Relaxed structures: WB2

The amount of O in WB2 was varied, by putting it in place of one B atom (site 3 of 3) in cells of 36 and 12 atoms. In each cell the atoms and the lattice relaxed.

O substituting for B (site 3 of 3) in WB2 (P63/mmc), 4.17% O, relaxed in r2SCAN (VASP):
36
Lattice="0 5.2759 0.0003 -4.4868 -2.6379 -0.0001 0 0.0008 14.142" pbc="T T T"
B -2.991 -1.722 0.302
B -1.484 0.89 0.274
B -0.01 3.527 0.274
W -1.467 -0.763 1.846
W -2.991 1.648 1.776
W -0.028 1.875 1.846
B -2.991 0.012 3.529
B -1.448 0.863 3.528
B -4.464 2.612 3.529
B -1.517 2.612 3.529
O -2.991 2.818 3.526
B -0.047 3.501 3.528
W -1.467 -0.762 5.21
W -0.028 1.876 5.21
W -2.991 1.65 5.28
B -2.991 -1.721 6.754
B -1.484 0.891 6.782
B -0.01 3.529 6.783
B -1.493 -0.853 7.42
B -2.991 1.782 7.433
B -0.002 1.785 7.42
W -2.991 -1.737 8.989
W -1.488 0.899 9.012
W -0.007 3.537 9.012
B -4.483 -2.619 10.599
B -4.482 -0.862 10.599
B -1.499 -0.862 10.599
B -2.991 0.017 10.599
B -2.991 1.775 10.599
B -1.498 2.657 10.599
W -2.991 -1.737 12.209
W -1.488 0.899 12.186
W -0.007 3.537 12.187
B -1.493 -0.853 13.778
B -2.991 1.782 13.765
B -0.002 1.785 13.778

O substituting for B (site 3 of 3) in WB2 (P63/mmc), 4.17% O, relaxed in PBEsol (VASP):
36
Lattice="0 5.2476 0 -4.4746 -2.6238 0 0 0 14.1134" pbc="T T T"
B -2.983 -1.715 0.305
B -1.481 0.885 0.276
B -0.009 3.509 0.276
W -1.461 -0.767 1.849
W -2.983 1.649 1.779
W -0.029 1.857 1.849
B -2.983 0.008 3.521
B -1.452 0.864 3.521
B -4.452 2.613 3.521
B -1.513 2.613 3.521
O -2.983 2.811 3.521
B -0.039 3.488 3.521
W -1.462 -0.767 5.193
W -0.029 1.857 5.193
W -2.983 1.649 5.263
B -2.983 -1.715 6.736
B -1.482 0.885 6.766
B -0.009 3.509 6.766
B -1.489 -0.85 7.405
B -2.983 1.771 7.419
B -0.001 1.773 7.405
W -2.983 -1.729 8.971
W -1.484 0.892 8.991
W -0.006 3.515 8.991
B -4.471 -2.606 10.578
B -4.47 -0.86 10.578
B -1.495 -0.86 10.578
B -2.983 0.015 10.578
B -2.983 1.763 10.578
B -1.494 2.642 10.578
W -2.983 -1.729 12.185
W -1.484 0.892 12.164
W -0.006 3.515 12.164
B -2.983 1.771 13.736
B -1.489 -0.85 13.751
B -0.001 1.773 13.751

O substituting for B (site 3 of 3) in WB2 (P63/mmc), 12.5% O, relaxed in r2SCAN (VASP):
12
Lattice="2.9518 0 0 -1.4759 2.5563 0 0 0 15.304" pbc="T T T"
B 1.584 0.929 0.058
W 0.109 1.781 1.601
B 0.109 0.076 3.222
O 0.109 0.076 4.628
W 0.109 1.781 6.061
B 1.584 0.929 7.608
B 0.109 1.781 8.202
W 1.584 0.929 9.819
B 0.109 1.781 11.449
B 0.109 0.076 11.492
W 1.584 0.929 13.118
B 0.109 1.781 14.708

O substituting for B (site 3 of 3) in WB2 (P63/mmc), 12.5% O, relaxed in PBEsol (VASP):
12
Lattice="2.9403 0 0 -1.4701 2.5464 0 0 0 15.2619" pbc="T T T"
B 1.578 0.925 0.061
W 0.108 1.774 1.604
B 0.108 0.076 3.208
O 0.108 0.076 4.627
W 0.108 1.774 6.035
B 1.578 0.925 7.582
B 0.108 1.774 8.183
W 1.578 0.925 9.792
B 0.108 1.774 11.418
B 0.108 0.076 11.457
W 1.578 0.925 13.081
B 0.108 1.774 14.663

O substituting for B (site 3 of 3) in WB2 (P63/mmc), 12.5% O, relaxed in r2SCAN+rVV10 (VASP):
12
Lattice="2.9475 0 0 -1.4737 2.5526 0 0 0 15.2926" pbc="T T T"
B 1.582 0.927 0.059
W 0.108 1.778 1.602
B 0.108 0.076 3.219
O 0.108 0.076 4.627
W 0.108 1.778 6.054
B 1.582 0.927 7.602
B 0.108 1.778 8.196
W 1.582 0.927 9.811
B 0.108 1.778 11.441
B 0.108 0.076 11.483
W 1.582 0.927 13.109
B 0.108 1.778 14.696
